Crystal record: Ba2Ca2Li3MgZn4 (Pm)

This crystal was built from BaCaMg2Zn2 (Amm2; itself made from CaMg2 by substitution) by replacing 75% of the Mg by Li in an ordered pattern.

Method
The geometry is from PBE (VASP, 520 eV cutoff) under symmetry constraints. Values from the machine-learned potential SevenNet-0 follow a separate relaxation.

Computing times, on virtual CPUs of a shared server
Method | k-points | One run
PBE (VASP) | 4×6×6 | 3.6 min on 8 CPUs
SevenNet-0 | n/a | under 1 s on 1 CPU
One run is the wall time to compute the 12-atom cell from scratch, at fixed geometry with those k-points, plus any analysis of its bands, orbitals and charges, which differs between methods.

The density of states is a broadened average over interpolated bands, and can be 20% or more from the value at the Fermi level itself.

Structure
The crystal is monoclinic (Pm). Its primitive cell in fractional coordinates:
a, b, c = 9.561, 6.092, 6.056 Å; α, β, γ = 60.93°, 90°, 90°
Li 0 0.6897 0.1619
Li 0.5 0.8261 0.309
Li 0 0.1669 0.6859
Mg 0.5 0.3007 0.8357
Ca 0.3105 0.33 0.325
Ca 0.6895 0.33 0.325
Zn 0.5 0.8232 0.8513
Zn 0 0.1694 0.16
Zn 0.7535 0.0051 0.0042
Zn 0.2465 0.0051 0.0042
Ba 0.7987 0.6769 0.6689
Ba 0.2013 0.6769 0.6689

Stability
At 0 K, SevenNet-0 finds no imaginary vibration in a supercell of 48 atoms.

Properties
Property | PBE | SevenNet-0
Formation energy (eV/atom) | −0.111 | −0.146
Volume per atom (Å³) | 25.69 | 26.38
Bulk modulus (GPa) | n/a | 21
Density of states within 0.4 eV of E_F (states/eV per atom) | 0.67 | n/a

It has no band gap in PBE.